Relaxed structures: Hf3ZrS5Se3

One point defect at a time was put into Hf3ZrS5Se3: Se-on-S antisite (site 2 of 5); Se vacancy (site 1 of 3); Zr-on-Hf antisite (next to 5 S and 1 Se). The perfect cell has 24 atoms. Its lattice was held, and the atoms relaxed.

Hf3ZrS5Se3 (Cm), relaxed in PBE+D3(BJ):
{"group": "Cm", "cell": {"a": 24.455, "b": 3.655, "c": 6.323, "beta": 104.67}, "sites": [["Hf", "2a", 0.0007, 0, 0.0043], ["Hf", "2a", 0.001, 0.5, 0.5048], ["Hf", "2a", 0.2484, 0, 0.2479], ["S", "2a", 0.061, 0.5, 0.2306], ["S", "2a", 0.1864, 0, 0.514], ["S", "2a", 0.1878, 0.5, 0.0214], ["S", "2a", 0.3092, 0.5, 0.4697], ["S", "2a", 0.4405, 0, 0.7778], ["Se", "2a", 0.0695, 0, 0.7382], ["Se", "2a", 0.3166, 0, 0.9779], ["Se", "2a", 0.4323, 0.5, 0.2722], ["Zr", "2a", 0.2466, 0.5, 0.7412]]}

A neutral Se-on-S antisite (site 2 of 5) in Hf3ZrS5Se3 (Cm), 24-atom cell, relaxed in PBE+D3(BJ):
24
Lattice="-1.5761 -3.6551 6.123 1.5761 -3.6551 -6.123 12.2273 1.8275 -0.0507" pbc="T T T"
Se 11.708 -1.824 -4.507
S 8.399 -1.827 -3.276
Hf 13.003 0 -3.076
Hf 0.796 -5.483 -3.039
S 5.33 -3.657 -2.99
Se 2.094 -3.655 -1.617
Zr 6.443 -1.828 -1.604
S 11.108 -3.655 -1.406
S 11.096 0 -1.416
Se 7.779 -3.655 -0.164
Se 7.78 0 -0.163
Hf 12.212 -1.817 -0.042
Hf 12.212 1.816 -0.042
S 4.564 -5.483 0.115
S 4.559 -1.827 0.115
Se 1.289 -5.483 1.442
S 1.109 -1.827 1.398
Hf 5.688 -3.654 1.496
Hf 5.688 -0.001 1.497
Se 10.133 -1.831 1.615
S 6.827 -1.828 2.847
S 3.754 -3.654 3.134
Se 0.517 -3.655 4.506
Zr 4.866 -1.827 4.518

A neutral Se vacancy (site 1 of 3) in Hf3ZrS5Se3 (Cm), 24-atom cell, spin-polarized, relaxed in PBE+D3(BJ):
23
Lattice="-1.5761 -3.6551 6.123 1.5761 -3.6551 -6.123 12.2273 1.8275 -0.0507" pbc="T T T"
Hf 1.615 -3.655 -6.085
Se 11.732 -1.827 -4.495
S 8.386 -1.836 -3.293
S 5.293 -3.656 -2.995
Zr 6.439 -1.828 -1.617
S 11.173 -3.633 -1.393
S 11.171 -0.021 -1.393
Se 7.78 -3.657 -0.171
Se 7.765 0.001 -0.165
S 4.541 -5.471 0.099
Hf -0.008 -3.655 0.083
S 4.541 -1.839 0.1
S 1.148 -5.469 1.433
S 1.148 -1.841 1.433
Hf 5.678 -3.656 1.488
Hf 5.648 0 1.481
Se 10.125 -1.827 1.61
S 6.812 -1.819 2.831
Hf -0.78 -5.459 3.074
S 3.738 -3.655 3.12
Hf -0.78 -1.851 3.073
Se 0.558 -3.655 4.501
Zr 4.862 -1.828 4.506

A neutral Zr-on-Hf antisite (next to 5 S and 1 Se) in Hf3ZrS5Se3 (Cm), 24-atom cell, relaxed in PBE+D3(BJ):
24
Lattice="-1.5761 -3.6551 6.123 1.5761 -3.6551 -6.123 12.2273 1.8275 -0.0507" pbc="T T T"
Hf 1.588 -3.655 -6.096
Se 11.719 -1.828 -4.499
S 8.401 -1.815 -3.272
Hf 0.804 -5.483 -3.031
S 5.314 -3.655 -2.978
Hf 0.804 -1.827 -3.032
Se 2.111 -3.655 -1.61
Zr 6.441 -1.829 -1.612
S 11.122 -3.655 -1.404
S 11.122 0 -1.404
Se 7.779 -3.655 -0.168
Se 7.783 0 -0.173
Hf 0.011 -3.655 0.027
S 4.554 -5.47 0.102
S 4.554 -1.841 0.102
S 1.129 -5.483 1.407
S 1.129 -1.828 1.407
Hf 5.684 -3.655 1.492
Zr 5.682 0 1.487
Se 10.143 -1.827 1.624
S 6.825 -1.84 2.851
S 3.748 -3.655 3.128
Se 0.536 -3.655 4.514
Zr 4.865 -1.826 4.511
